Relaxed structures: Ge6S3Se2Te

In Ge6S3Se2Te, one Se atom in 6 (site 2 of 2) was replaced by P, Cl or Sb. All runs used one cell of 36 atoms, in which the atoms and the lattice relaxed.

Ge6S3Se2Te (Cm), relaxed in PBEsol:
{"group": "Cm", "cell": {"a": 12.848, "b": 3.874, "c": 11.263, "beta": 112.07}, "sites": [["Ge", "2a", 0.0084, 0, 0.5169], ["Ge", "2a", 0.0297, 0, 0.0339], ["Ge", "2a", 0.1609, 0.5, 0.833], ["Ge", "2a", 0.1712, 0.5, 0.3326], ["Ge", "2a", 0.3417, 0, 0.6575], ["Ge", "2a", 0.3474, 0, 0.1729], ["S", "2a", 0.1685, 0.5, 0.1027], ["S", "2a", 0.4783, 0.5, 0.718], ["S", "2a", 0.4885, 0.5, 0.2292], ["Se", "2a", 0.1585, 0.5, 0.5912], ["Se", "2a", 0.3202, 0, 0.4045], ["Te", "2a", 0.3267, 0, 0.9077]]}

P substituting for Se (site 2 of 2) in Ge6S3Se2Te (Cm), 1 in 6, relaxed in PBEsol:
36
Lattice="6.3885 5.8155 0.1415 -6.3885 5.8155 -0.1415 -4.436 0 10.1982" pbc="T T T"
Te -4.569 3.874 0.846
Te -4.569 7.757 0.846
Te 1.794 5.815 1.015
Ge -2.785 1.931 1.69
Ge -2.762 5.815 1.685
Ge -2.785 9.7 1.69
S -7.356 5.815 2.726
S -0.945 3.894 2.887
S -0.945 7.737 2.887
Ge 0.506 1.962 3.54
Ge 0.506 9.669 3.54
Ge 0.503 5.815 3.654
Se -3.834 1.96 4.146
Se -3.814 5.815 4.125
Se -3.834 9.671 4.146
Ge -2.182 3.947 5.002
Ge -2.182 7.684 5.002
Ge 4.126 5.815 5.077
Se -6.743 3.866 5.971
Se -6.743 7.765 5.971
P -0.429 5.815 6.119
Ge 1.139 4 6.847
Ge -5.133 5.815 6.772
Ge 1.139 7.631 6.847
S -9.673 5.815 7.694
S -3.265 3.883 7.814
S -3.265 7.748 7.814
Ge -1.747 1.955 8.45
Ge -1.701 5.815 8.366
Ge -1.747 9.676 8.45
S -6.111 5.815 9.088
S 0.252 3.876 9.239
S 0.252 7.755 9.239
Ge -4.655 3.866 9.842
Ge -4.655 7.764 9.842
Ge 1.707 5.815 9.999

Cl substituting for Se (site 2 of 2) in Ge6S3Se2Te (Cm), 1 in 6, relaxed in PBEsol:
36
Lattice="6.3613 5.8191 0.1526 -6.3613 5.8191 -0.1526 -4.4065 0 10.4081" pbc="T T T"
Te -4.577 3.869 0.857
Te 1.757 5.819 0.913
Te -4.577 7.769 0.857
Ge -2.722 1.972 1.716
Ge -2.773 5.819 1.714
Ge -2.722 9.666 1.716
S -7.366 5.819 2.822
S -1.009 3.851 2.917
S -1.009 7.788 2.917
Ge 0.514 5.819 3.486
Ge 0.511 1.915 3.619
Ge 0.511 9.723 3.619
Se -3.826 1.934 4.141
Se -3.826 9.704 4.141
Se -3.824 5.819 4.163
Ge -2.262 3.839 5.028
Ge -2.262 7.799 5.028
Ge 4.124 5.819 5.233
Se -6.709 3.887 6.099
Se -6.709 7.751 6.099
Cl -0.344 5.819 6.164
Ge -5.109 5.819 6.903
Ge -4.969 2.075 6.987
Ge -4.969 9.563 6.987
S -9.644 5.819 7.918
S -3.351 3.76 8.033
S -3.351 7.879 8.033
Ge -1.701 1.899 8.674
Ge -1.495 5.819 8.69
Ge -1.701 9.739 8.674
S -6.082 5.819 9.256
S 0.19 3.958 9.365
S 0.19 7.68 9.365
Ge -4.635 3.903 10.122
Ge -4.635 7.735 10.122
Ge 1.713 5.819 10.273

Sb substituting for Se (site 2 of 2) in Ge6S3Se2Te (Cm), 1 in 6, relaxed in PBEsol:
36
Lattice="6.4174 5.8409 0.2091 -6.4174 5.8409 -0.2091 -4.3559 0 10.3794" pbc="T T T"
Te -4.569 3.887 0.828
Te -4.569 7.795 0.828
Te 1.826 5.841 1.089
Ge -2.788 5.841 1.647
Ge -2.778 1.954 1.684
Ge -2.778 9.728 1.684
S -7.352 5.841 2.769
S -0.945 3.872 2.95
S -0.945 7.81 2.95
Ge 0.527 1.953 3.633
Ge 0.501 5.841 3.612
Ge 0.527 9.729 3.633
Se -3.831 1.93 4.096
Se -3.788 5.841 4.13
Se -3.831 9.752 4.096
Ge -2.236 3.91 4.997
Ge -2.236 7.771 4.997
Ge 4.131 5.841 5.19
Se -6.689 3.906 6.044
Se -6.689 7.775 6.044
Sb -0.365 5.841 6.302
Ge -5.076 2.014 6.845
Ge -5.107 5.841 6.836
Ge -5.076 9.668 6.845
S -9.583 5.841 7.836
S -3.176 3.933 8.074
S -3.176 7.748 8.074
Ge -1.636 1.943 8.661
Ge -1.754 5.841 8.706
Ge -1.636 9.739 8.661
S -6.001 1.995 9.187
S -6.065 5.841 9.191
S -6.001 9.686 9.187
Ge -4.626 3.898 10.032
Ge -4.626 7.784 10.032
Ge 1.804 5.841 10.189
